Relaxed structures: Pt6STe5

Films of Pt6STe5 with (010) faces were cut to different thicknesses. Each has the bulk's composition, and bare surfaces. Indices refer to the conventional cell of the ordered crystal (Cm). On the hexagonal axes of the simpler crystal in which S and Te aren't told apart, (010) is of the type {11-20}. The in-plane lattice was held at the bulk's, and all atoms relaxed.

The (010) surface of Pt6STe5 (Cm), 5.8 Å film, relaxed in PBEsol (VASP):
12
Lattice="6.9874 0.025 0 -2.245 6.364 0 0 0 17.0524" pbc="T T F"
Te 3.475 6.377 5.996
Te 1.8 0.846 6.663
Pt 4.654 4.129 6.796
Pt -0.346 2.28 7.027
Te 4.358 2.168 8.526
S 0.555 3.875 8.526
Pt -1.084 5.539 8.526
Pt 3.215 5.85 8.526
Pt -0.346 2.28 10.026
Pt 4.654 4.129 10.256
Te 1.8 0.846 10.39
Te 3.475 6.377 11.056

The (010) surface of Pt6STe5 (Cm), 11.7 Å film, relaxed in PBEsol (VASP):
24
Lattice="6.9874 0.025 0 -2.245 6.364 0 0 0 22.898" pbc="T T F"
Te 3.79 6.324 5.892
Pt 4.844 4.067 6.669
Te 1.941 0.799 6.755
Pt -0.085 2.371 6.909
Te 3.966 2.455 8.389
Pt 5.841 0.641 8.532
Pt -1.158 5.443 8.621
S 0.484 3.74 8.651
Pt -0.22 2.305 10.396
Te 2.685 5.649 10.443
Te 1.729 0.571 10.55
Pt 4.637 3.968 10.505
Te 0.606 3.753 12.348
Pt 5.76 0.786 12.393
Te 3.808 2.467 12.455
Pt -1.342 5.487 12.502
S 1.606 0.558 14.247
Pt -0.036 2.261 14.277
Pt 4.719 3.823 14.366
Te 2.844 5.637 14.509
Pt -1.208 5.553 15.989
Te 0.819 3.981 16.143
Pt 5.966 0.885 16.229
Te 4.912 3.142 17.006

The (010) surface of Pt6STe5 (Cm), 17.5 Å film, relaxed in PBEsol (VASP):
36
Lattice="6.9874 0.025 0 -2.245 6.364 0 0 0 28.7435" pbc="T T F"
Te 3.766 6.362 5.961
Te 1.984 0.838 6.744
Pt 4.889 4.111 6.676
Pt -0.041 2.411 6.922
Te 4.017 2.491 8.399
Pt 5.902 0.681 8.56
S 0.549 3.793 8.638
Pt -1.084 5.491 8.616
Pt -0.146 2.366 10.407
Te 2.717 5.649 10.427
Pt 4.721 4.026 10.512
Te 1.8 0.628 10.553
Pt 5.812 0.791 12.359
Te 3.874 2.483 12.395
Te 0.623 3.746 12.445
Pt -1.255 5.537 12.534
S 1.59 0.497 14.372
Pt -0.083 2.161 14.372
Pt 4.763 3.881 14.372
Te 2.838 5.653 14.372
Pt -1.255 5.537 16.209
Te 3.874 2.483 16.349
Te 0.623 3.746 16.298
Pt 5.812 0.791 16.384
Te 1.8 0.628 18.191
Pt 4.721 4.026 18.231
Pt -0.146 2.366 18.336
Te 2.717 5.649 18.316
S 0.549 3.793 20.105
Pt -1.084 5.491 20.128
Pt 5.902 0.681 20.184
Te 4.017 2.491 20.345
Pt -0.041 2.411 21.822
Te 1.984 0.838 21.999
Pt 4.889 4.111 22.068
Te 3.766 6.362 22.783
